Relaxed structures: In8N3As5

In In8N3As5, one As atom in 10 (site 2 of 2) was replaced by S, Sb or Te. All runs used one cell of 32 atoms, in which the atoms and the lattice relaxed.

In8N3As5 (I-4m2), relaxed in HSEsol:
{"group": "I-4m2", "cell": {"a": 7.967, "c": 11.239}, "sites": [["As", "2b", 0, 0, 0.5], ["As", "8h", 0.2477, 0.2523, 0.75], ["In", "8i", 0, 0.2483, 0.9001], ["In", "8i", 0, 0.2781, 0.3875], ["N", "2a", 0, 0, 0], ["N", "4f", 0, 0.5, 0.5005]]}

S substituting for As (site 2 of 2) in In8N3As5 (I-4m2), 1 in 10, relaxed in r2SCAN:
{"group": "P-4m2", "cell": {"a": 8.07, "c": 11.256}, "sites": [["As", "1b", 0.5, 0.5, 0], ["As", "8l", 0.2433, 0.2534, 0.7477], ["In", "4j", 0, 0.2488, 0.9039], ["In", "4j", 0, 0.2802, 0.3865], ["In", "4k", 0.2224, 0.5, 0.1163], ["In", "4k", 0.2539, 0.5, 0.5974], ["N", "1a", 0, 0, 0], ["N", "1c", 0.5, 0.5, 0.5], ["N", "2g", 0, 0.5, 0.0024], ["N", "2g", 0, 0.5, 0.5008], ["S", "1d", 0, 0, 0.5]]}

S substituting for As (site 2 of 2) in In8N3As5 (I-4m2), 1 in 10, relaxed in PBEsol:
{"group": "P-4m2", "cell": {"a": 8.036, "c": 11.223}, "sites": [["As", "1b", 0.5, 0.5, 0], ["As", "8l", 0.2427, 0.2542, 0.7478], ["In", "4j", 0, 0.2491, 0.9044], ["In", "4j", 0, 0.2797, 0.3863], ["In", "4k", 0.2222, 0.5, 0.1167], ["In", "4k", 0.2535, 0.5, 0.5967], ["N", "1a", 0, 0, 0], ["N", "1c", 0.5, 0.5, 0.5], ["N", "2g", 0, 0.5, 0.0024], ["N", "2g", 0, 0.5, 0.5008], ["S", "1d", 0, 0, 0.5]]}

S substituting for As (site 2 of 2) in In8N3As5 (I-4m2), 1 in 10, relaxed in HSE06:
{"group": "P-4m2", "cell": {"a": 8.056, "c": 11.252}, "sites": [["As", "1b", 0.5, 0.5, 0], ["As", "8l", 0.2434, 0.2533, 0.7477], ["In", "4j", 0, 0.2487, 0.904], ["In", "4j", 0, 0.2803, 0.3867], ["In", "4k", 0.222, 0.5, 0.116], ["In", "4k", 0.254, 0.5, 0.5973], ["N", "1a", 0, 0, 0], ["N", "1c", 0.5, 0.5, 0.5], ["N", "2g", 0, 0.5, 0.0025], ["N", "2g", 0, 0.5, 0.5004], ["S", "1d", 0, 0, 0.5]]}

Sb substituting for As (site 2 of 2) in In8N3As5 (I-4m2), 1 in 10, relaxed in r2SCAN:
{"group": "P-4m2", "cell": {"a": 8.113, "c": 11.38}, "sites": [["As", "1b", 0.5, 0.5, 0], ["As", "8l", 0.2494, 0.2548, 0.7523], ["In", "4j", 0, 0.2468, 0.9002], ["In", "4j", 0, 0.2883, 0.3803], ["In", "4k", 0.2223, 0.5, 0.1098], ["In", "4k", 0.252, 0.5, 0.5994], ["N", "1a", 0, 0, 0], ["N", "1c", 0.5, 0.5, 0.5], ["N", "2g", 0, 0.5, 0.4995], ["N", "2g", 0, 0.5, 0.9989], ["Sb", "1d", 0, 0, 0.5]]}

Sb substituting for As (site 2 of 2) in In8N3As5 (I-4m2), 1 in 10, relaxed in PBEsol:
{"group": "P-4m2", "cell": {"a": 8.083, "c": 11.334}, "sites": [["As", "1b", 0.5, 0.5, 0], ["As", "8l", 0.2478, 0.2564, 0.7521], ["In", "4j", 0, 0.2469, 0.9019], ["In", "4j", 0, 0.2889, 0.3792], ["In", "4k", 0.2217, 0.5, 0.1108], ["In", "4k", 0.2519, 0.5, 0.5974], ["N", "1a", 0, 0, 0], ["N", "1c", 0.5, 0.5, 0.5], ["N", "2g", 0, 0.5, 0.499], ["N", "2g", 0, 0.5, 0.9995], ["Sb", "1d", 0, 0, 0.5]]}

Sb substituting for As (site 2 of 2) in In8N3As5 (I-4m2), 1 in 10, relaxed in HSE06:
{"group": "P-4m2", "cell": {"a": 8.093, "c": 11.389}, "sites": [["As", "1b", 0.5, 0.5, 0], ["As", "8l", 0.25, 0.2542, 0.7522], ["In", "4j", 0, 0.2469, 0.8995], ["In", "4j", 0, 0.288, 0.3809], ["In", "4k", 0.2222, 0.5, 0.1094], ["In", "4k", 0.2519, 0.5, 0.6], ["N", "1a", 0, 0, 0], ["N", "1c", 0.5, 0.5, 0.5], ["N", "2g", 0, 0.5, 0.4996], ["N", "2g", 0, 0.5, 0.9988], ["Sb", "1d", 0, 0, 0.5]]}

Te substituting for As (site 2 of 2) in In8N3As5 (I-4m2), 1 in 10, relaxed in r2SCAN:
{"group": "P-4m2", "cell": {"a": 8.123, "c": 11.378}, "sites": [["As", "1b", 0.5, 0.5, 0], ["As", "8l", 0.2465, 0.2576, 0.7514], ["In", "4j", 0, 0.2477, 0.9033], ["In", "4j", 0, 0.2941, 0.3744], ["In", "4k", 0.2239, 0.5, 0.112], ["In", "4k", 0.2531, 0.5, 0.5965], ["N", "1a", 0, 0, 0], ["N", "1c", 0.5, 0.5, 0.5], ["N", "2g", 0, 0.5, 0.0016], ["N", "2g", 0, 0.5, 0.4979], ["Te", "1d", 0, 0, 0.5]]}

Te substituting for As (site 2 of 2) in In8N3As5 (I-4m2), 1 in 10, relaxed in PBEsol:
{"group": "P-4m2", "cell": {"a": 8.086, "c": 11.344}, "sites": [["As", "1b", 0.5, 0.5, 0], ["As", "8l", 0.2459, 0.2588, 0.7514], ["In", "4j", 0, 0.2479, 0.9038], ["In", "4j", 0, 0.2938, 0.3738], ["In", "4k", 0.2236, 0.5, 0.1124], ["In", "4k", 0.2524, 0.5, 0.5953], ["N", "1a", 0, 0, 0], ["N", "1c", 0.5, 0.5, 0.5], ["N", "2g", 0, 0.5, 0.0015], ["N", "2g", 0, 0.5, 0.4978], ["Te", "1d", 0, 0, 0.5]]}

Te substituting for As (site 2 of 2) in In8N3As5 (I-4m2), 1 in 10, relaxed in HSE06:
{"group": "P-4m2", "cell": {"a": 8.111, "c": 11.366}, "sites": [["As", "1b", 0.5, 0.5, 0], ["As", "8l", 0.2465, 0.2574, 0.7513], ["In", "4j", 0, 0.2475, 0.9035], ["In", "4j", 0, 0.2941, 0.3748], ["In", "4k", 0.2235, 0.5, 0.1119], ["In", "4k", 0.2533, 0.5, 0.5964], ["N", "1a", 0, 0, 0], ["N", "1c", 0.5, 0.5, 0.5], ["N", "2g", 0, 0.5, 0.0018], ["N", "2g", 0, 0.5, 0.4975], ["Te", "1d", 0, 0, 0.5]]}

Te substituting for As (site 2 of 2) in In8N3As5 (I-4m2), 1 in 10, relaxed in HSEsol:
{"group": "P-4m2", "cell": {"a": 8.03, "c": 11.257}, "sites": [["As", "1b", 0.5, 0.5, 0], ["As", "8l", 0.2457, 0.2584, 0.7513], ["In", "4j", 0, 0.2481, 0.9042], ["In", "4j", 0, 0.2936, 0.3741], ["In", "4k", 0.2238, 0.5, 0.1125], ["In", "4k", 0.2525, 0.5, 0.5955], ["N", "1a", 0, 0, 0], ["N", "1c", 0.5, 0.5, 0.5], ["N", "2g", 0, 0.5, 0.0021], ["N", "2g", 0, 0.5, 0.4973], ["Te", "1d", 0, 0, 0.5]]}
